Relaxed structures: HfTe

Films of HfTe with (11-20) faces were cut to different thicknesses. Each has the bulk's composition, and bare surfaces. The in-plane lattice was held at the bulk's, and all atoms relaxed.

The (11-20) surface of HfTe (P-6m2), 5.5 Å film, relaxed in r2SCAN:
6
Lattice="3.8483 0 0 0 6.4971 0 0 0 16.6899" pbc="T T F"
Te 1.924 5.475 6.078
Hf 0 3.521 6.917
Te 1.924 1.916 8.345
Hf 0 6.082 8.345
Hf 0 3.521 9.773
Te 1.924 5.475 10.612

The (11-20) surface of HfTe (P-6m2), 5.5 Å film, relaxed in PBEsol:
6
Lattice="3.8474 0 0 0 6.3911 0 0 0 16.6899" pbc="T T F"
Te 1.924 5.401 6.114
Hf 0 3.447 6.921
Te 1.924 1.885 8.345
Hf 0 5.984 8.345
Hf 0 3.447 9.768
Te 1.924 5.401 10.576

The (11-20) surface of HfTe (P-6m2), 7.4 Å film, relaxed in r2SCAN:
8
Lattice="3.8483 0 0 0 6.4971 0 0 0 18.5349" pbc="T T F"
Te 1.924 5.465 6.084
Hf 0 3.579 7.055
Te 1.924 1.968 8.293
Hf 0 6.314 8.322
Hf 0 3.066 10.213
Te 1.924 5.216 10.242
Hf 0 0.331 11.48
Te 1.924 2.216 12.451

The (11-20) surface of HfTe (P-6m2), 7.4 Å film, relaxed in PBEsol:
8
Lattice="3.8474 0 0 0 6.3911 0 0 0 18.5349" pbc="T T F"
Te 1.924 5.393 6.146
Hf 0 3.491 7.054
Te 1.924 1.943 8.336
Hf 0 6.216 8.326
Hf 0 3.02 10.209
Te 1.924 5.139 10.199
Hf 0 0.296 11.48
Te 1.924 2.197 12.389

The (11-20) surface of HfTe (P-6m2), 9.2 Å film, relaxed in r2SCAN:
10
Lattice="3.8483 0 0 0 6.4971 0 0 0 20.3799" pbc="T T F"
Te 1.924 5.528 6.051
Hf 0 3.645 7.02
Te 1.924 1.989 8.278
Hf 0 6.291 8.299
Hf 0 3.117 10.19
Te 1.924 5.289 10.19
Te 1.924 1.989 12.102
Hf 0 6.291 12.081
Hf 0 3.645 13.36
Te 1.924 5.528 14.329

The (11-20) surface of HfTe (P-6m2), 9.2 Å film, relaxed in PBEsol:
10
Lattice="3.8474 0 0 0 6.3911 0 0 0 20.3799" pbc="T T F"
Te 1.924 5.457 6.151
Hf 0 3.55 7.048
Te 1.924 1.958 8.32
Hf 0 6.201 8.334
Hf 0 3.074 10.19
Te 1.924 5.203 10.19
Hf 0 6.201 12.046
Te 1.924 1.958 12.06
Hf 0 3.55 13.332
Te 1.924 5.457 14.229

The (11-20) surface of HfTe (P-6m2), 11.1 Å film, relaxed in r2SCAN:
12
Lattice="3.8483 0 0 0 6.4971 0 0 0 22.2248" pbc="T T F"
Te 1.924 5.551 6.061
Hf 0 3.651 6.999
Te 1.924 1.997 8.239
Hf 0 6.31 8.305
Hf 0 3.157 10.14
Te 1.924 5.322 10.22
Te 1.924 2.074 12.005
Hf 0 6.406 12.084
Hf 0 3.061 13.92
Te 1.924 5.246 13.986
Hf 0 0.402 15.226
Te 1.924 2.302 16.163

The (11-20) surface of HfTe (P-6m2), 11.1 Å film, relaxed in PBEsol:
12
Lattice="3.8474 0 0 0 6.3911 0 0 0 22.2248" pbc="T T F"
Te 1.924 5.485 6.165
Hf 0 3.57 7.042
Te 1.924 1.968 8.294
Hf 0 6.22 8.363
Hf 0 3.096 10.164
Te 1.924 5.225 10.229
Te 1.924 2.03 11.996
Hf 0 6.292 12.061
Hf 0 3.025 13.862
Te 1.924 5.163 13.93
Hf 0 0.374 15.183
Te 1.924 2.289 16.06
